Relaxed structures: Zr3TaN2

Films of Zr3TaN2 were cut with (010) or (100) faces. Each has the bulk's composition, and bare surfaces. Indices refer to the conventional cell of the ordered crystal (Cmcm). On the tetragonal axes of the simpler crystal in which Zr and Ta aren't told apart, (010) is of the type {110} and (100) is of the type {110}. The in-plane lattice was held at the bulk's, and all atoms relaxed.

Zr3TaN2 (Cmcm), relaxed in PBEsol:
{"group": "Cmcm", "cell": {"a": 7.622, "b": 7.347, "c": 6.433}, "sites": [["N", "4a", 0, 0, 0], ["N", "4c", 0, 0.4883, 0.75], ["Ta", "4c", 0, 0.1991, 0.75], ["Zr", "4c", 0, 0.2089, 0.25], ["Zr", "8e", 0.2068, 0.5, 0]]}

Zr3TaN2 (Cmcm), relaxed in r2SCAN+D3(BJ)-ATM:
{"group": "Cmcm", "cell": {"a": 7.661, "b": 7.376, "c": 6.474}, "sites": [["N", "4a", 0, 0, 0], ["N", "4c", 0, 0.4884, 0.75], ["Ta", "4c", 0, 0.1996, 0.75], ["Zr", "4c", 0, 0.2086, 0.25], ["Zr", "8e", 0.2072, 0.5, 0]]}

The (010) surface of Zr3TaN2 (Cmcm), 11.0 Å film, relaxed in r2SCAN:
36
Lattice="6.4879 0 0 0 7.681 0 0 0 23.4168" pbc="T T F"
Zr 1.622 3.841 6.53
Ta 4.866 3.841 6.769
N 1.622 0 7.896
N 4.866 0 8.022
Zr 3.247 1.541 8.003
Zr 6.485 1.541 8.003
N 0.012 3.841 7.998
N 3.232 3.841 7.998
Zr 3.247 6.14 8.003
Zr 6.485 6.14 8.003
Ta 1.622 3.841 9.455
Zr 4.866 3.841 9.58
Zr 1.622 0 10.186
Ta 4.866 0 10.239
N 1.622 3.841 11.601
N 0 0 11.708
N 3.244 0 11.708
Zr 0 2.256 11.708
Zr 3.244 2.256 11.708
Zr 0 5.425 11.708
Zr 3.244 5.425 11.708
N 4.866 3.841 11.816
Ta 1.622 0 13.178
Zr 4.866 0 13.23
Zr 1.622 3.841 13.837
Ta 4.866 3.841 13.962
N 1.622 0 15.395
Zr 0.003 1.541 15.414
Zr 3.241 1.541 15.414
N 3.256 3.841 15.419
N 6.476 3.841 15.419
Zr 0.003 6.14 15.414
Zr 3.241 6.14 15.414
N 4.866 0 15.521
Ta 1.622 3.841 16.648
Zr 4.866 3.841 16.887

The (010) surface of Zr3TaN2 (Cmcm), 11.0 Å film, relaxed in PBEsol:
36
Lattice="6.4334 0 0 0 7.6218 0 0 0 23.4168" pbc="T T F"
Zr 1.608 3.811 6.563
Ta 4.825 3.811 6.793
N 1.608 0 7.905
N 4.825 0 8.042
Zr 3.22 1.531 8.03
Zr 6.43 1.531 8.03
N 0.016 3.811 8.035
N 3.201 3.811 8.035
Zr 3.22 6.091 8.03
Zr 6.43 6.091 8.03
Ta 1.608 3.811 9.469
Zr 4.825 3.811 9.59
Zr 1.608 0 10.188
Ta 4.825 0 10.246
N 1.608 3.811 11.604
N 0 0 11.708
N 3.217 0 11.708
Zr 0 2.241 11.708
Zr 3.217 2.241 11.708
Zr 0 5.381 11.708
Zr 3.217 5.381 11.708
N 4.825 3.811 11.813
Ta 1.608 0 13.171
Zr 4.825 0 13.229
Zr 1.608 3.811 13.827
Ta 4.825 3.811 13.948
N 1.608 0 15.375
Zr 0.004 1.531 15.387
Zr 3.213 1.531 15.387
N 3.233 3.811 15.382
N 6.418 3.811 15.382
Zr 0.004 6.091 15.387
Zr 3.213 6.091 15.387
N 4.825 0 15.512
Ta 1.608 3.811 16.624
Zr 4.825 3.811 16.854

The (010) surface of Zr3TaN2 (Cmcm), 11.0 Å film, relaxed in r2SCAN+D3(BJ)-ATM:
36
Lattice="6.4725 0 0 0 7.662 0 0 0 23.4168" pbc="T T F"
Zr 1.618 3.831 6.536
Ta 4.854 3.831 6.773
N 1.618 0 7.899
N 4.854 0 8.026
Zr 3.24 1.538 8.009
Zr 6.469 1.538 8.009
N 0.012 3.831 8.006
N 3.224 3.831 8.006
Zr 3.24 6.124 8.009
Zr 6.469 6.124 8.009
Ta 1.618 3.831 9.461
Zr 4.854 3.831 9.584
Zr 1.618 0 10.187
Ta 4.854 0 10.24
N 1.618 3.831 11.602
N 0 0 11.708
N 3.236 0 11.708
Zr 0 2.25 11.708
Zr 3.236 2.25 11.708
Zr 0 5.412 11.708
Zr 3.236 5.412 11.708
N 4.854 3.831 11.815
Ta 1.618 0 13.176
Zr 4.854 0 13.229
Zr 1.618 3.831 13.833
Ta 4.854 3.831 13.956
N 1.618 0 15.39
Zr 0.003 1.538 15.407
Zr 3.233 1.538 15.407
N 3.248 3.831 15.411
N 6.461 3.831 15.411
Zr 0.003 6.124 15.407
Zr 3.233 6.124 15.407
N 4.854 0 15.518
Ta 1.618 3.831 16.644
Zr 4.854 3.831 16.88

The (100) surface of Zr3TaN2 (Cmcm), 11.4 Å film, relaxed in r2SCAN:
36
Lattice="6.4879 0 0 0 7.3923 0 0 0 23.7756" pbc="T T F"
Zr 0 0 6.637
Zr 3.244 0 6.637
N 0 3.696 7.945
N 3.244 3.696 7.945
Zr 1.622 2.201 7.962
Zr 4.866 5.191 7.962
N 4.866 0.064 8.075
Ta 4.866 2.239 8.124
Ta 1.622 5.153 8.124
N 1.622 7.328 8.075
Zr 0 0 9.64
Zr 3.244 0 9.64
Zr 0 3.696 10.298
Zr 3.244 3.696 10.298
N 0 0 11.888
N 3.244 0 11.888
Ta 1.622 1.469 11.888
Zr 4.866 1.538 11.888
N 1.622 3.599 11.888
N 4.866 3.793 11.888
Zr 1.622 5.854 11.888
Ta 4.866 5.924 11.888
Zr 0 3.696 13.478
Zr 3.244 3.696 13.478
Zr 0 0 14.136
Zr 3.244 0 14.136
N 4.866 0.064 15.701
Ta 4.866 2.239 15.652
Ta 1.622 5.153 15.652
N 1.622 7.328 15.701
Zr 1.622 2.201 15.814
N 0 3.696 15.831
N 3.244 3.696 15.831
Zr 4.866 5.191 15.814
Zr 0 0 17.139
Zr 3.244 0 17.139

The (100) surface of Zr3TaN2 (Cmcm), 11.4 Å film, relaxed in PBEsol:
36
Lattice="6.4334 0 0 0 7.3468 0 0 0 23.7756" pbc="T T F"
Zr 0 0 6.67
Zr 3.217 0 6.67
Zr 1.608 2.18 8.021
N 0 3.673 7.977
N 3.217 3.673 7.977
Zr 4.825 5.167 8.021
N 4.825 0.067 8.108
N 1.608 7.28 8.108
Ta 4.825 2.23 8.155
Ta 1.608 5.117 8.155
Zr 0 0 9.653
Zr 3.217 0 9.653
Zr 0 3.673 10.314
Zr 3.217 3.673 10.314
N 0 0 11.888
N 3.217 0 11.888
Ta 1.608 1.459 11.888
Zr 4.825 1.534 11.888
N 1.608 3.578 11.888
N 4.825 3.769 11.888
Zr 1.608 5.813 11.888
Ta 4.825 5.887 11.888
Zr 0 3.673 13.462
Zr 3.217 3.673 13.462
Zr 0 0 14.123
Zr 3.217 0 14.123
Ta 4.825 2.23 15.62
Ta 1.608 5.117 15.62
N 4.825 0.067 15.667
N 1.608 7.28 15.667
Zr 1.608 2.18 15.754
N 0 3.673 15.798
N 3.217 3.673 15.798
Zr 4.825 5.167 15.754
Zr 0 0 17.105
Zr 3.217 0 17.105

The (100) surface of Zr3TaN2 (Cmcm), 11.4 Å film, relaxed in r2SCAN+D3(BJ)-ATM:
36
Lattice="6.4725 0 0 0 7.3757 0 0 0 23.7756" pbc="T T F"
Zr 0 0 6.644
Zr 3.236 0 6.644
Zr 1.618 2.195 7.972
N 0 3.688 7.951
N 3.236 3.688 7.951
Zr 4.854 5.18 7.972
N 4.854 0.063 8.084
Ta 4.854 2.234 8.133
Ta 1.618 5.142 8.133
N 1.618 7.312 8.084
Zr 0 0 9.646
Zr 3.236 0 9.646
Zr 0 3.688 10.3
Zr 3.236 3.688 10.3
N 0 0 11.888
N 3.236 0 11.888
Ta 1.618 1.466 11.888
Zr 4.854 1.536 11.888
N 1.618 3.591 11.888
N 4.854 3.785 11.888
Zr 1.618 5.84 11.888
Ta 4.854 5.909 11.888
Zr 0 3.688 13.475
Zr 3.236 3.688 13.475
Zr 0 0 14.13
Zr 3.236 0 14.13
Ta 4.854 2.234 15.643
Ta 1.618 5.142 15.643
N 4.854 0.063 15.692
N 1.618 7.312 15.692
Zr 1.618 2.195 15.804
N 0 3.688 15.825
N 3.236 3.688 15.825
Zr 4.854 5.18 15.804
Zr 0 0 17.132
Zr 3.236 0 17.132
